Orthorhombic Er6Co2In from first principles

The starting structure is Materials Project mp-1213258.

Method
VASP relaxed the atoms and the lattice in PBE, with PBE PAW potentials (Co, In_d, Er_3), a 520 eV cutoff, Gaussian smearing of 0.1 eV and 4×4×4 k-points along the computed cell's own vectors. The spins are collinear and spin–orbit coupling is left out, so no moment has an orbital part. An atom's moment is the part within a sphere round it, so the atoms' moments needn't add up to the cell's.

Computing times, on virtual CPUs of a shared server
Method | k-points | Work | Runs | Total CPU time
PBE (VASP) | 4×4×4 | 1 cell of 18 atoms, relaxed | 6 | 7.4 h
A total includes any relaxation, mostly from another method's geometry, and further runs for band edges, spin states, other properties or references, whose cells and meshes can differ.

The 4f electrons of Er are frozen in the core, as in Er³⁺, so no computed moment includes theirs. By Hund's rules the free ion has 9 μB, from spin and orbit together, and a crystal's field can lower that. The PBE formation energy is against the pure elements, each relaxed by the same method, and has no fitted corrections. In a test on known compounds, such values lay typically 0.05 eV per atom from measured enthalpies, and over 0.18 in one case of ten. It doesn't show whether the crystal is stable against other compounds.

Structure
The crystal is orthorhombic, Immm (No. 71), with a = 9.329 Å, b = 9.507 Å, c = 9.902 Å. These and the sites are of the conventional cell, and the computed one has 18 atoms.

Element | Site | Position | Spin moment in PBE, without the 4f electrons of Er (μB)
Co | 4j | 1/2, 0, 0.1125 | 0.00
Co | 4g | 0, 0.3781, 0 | 0.00
In | 2c | 0, 0, 1/2 | 0.00
In | 2a | 0, 0, 0 | 0.00
Er | 8n | 0.2886, 0.1876, 0 | 0.00
Er | 8m | 0.3028, 0, 0.3149 | 0.00
Er | 8l | 0, 0.2122, 0.2312 | 0.00

Results
Net spin moment of the 18-atom cell, without the 4f electrons of Er: PBE gives 0.00 μB
Formation energy: PBE gives −0.291 eV/atom
Volume: PBE gives 24.40 Å³ per atom

In PBE the state given has no atom with a moment of 0.1 μB or more, and no gap or one of under 0.1 eV. Its spins started with sizes of 2.5 μB on Co. The crystal was first relaxed from a start with parallel spins, and two other patterns of signs were then tried at that geometry. Both ended with much the same moments as the first. An order that wasn't tried may lie lower. The relaxation kept the symmetry of the atoms and their starting spins. Any distortions of under 0.02 Å were then averaged out.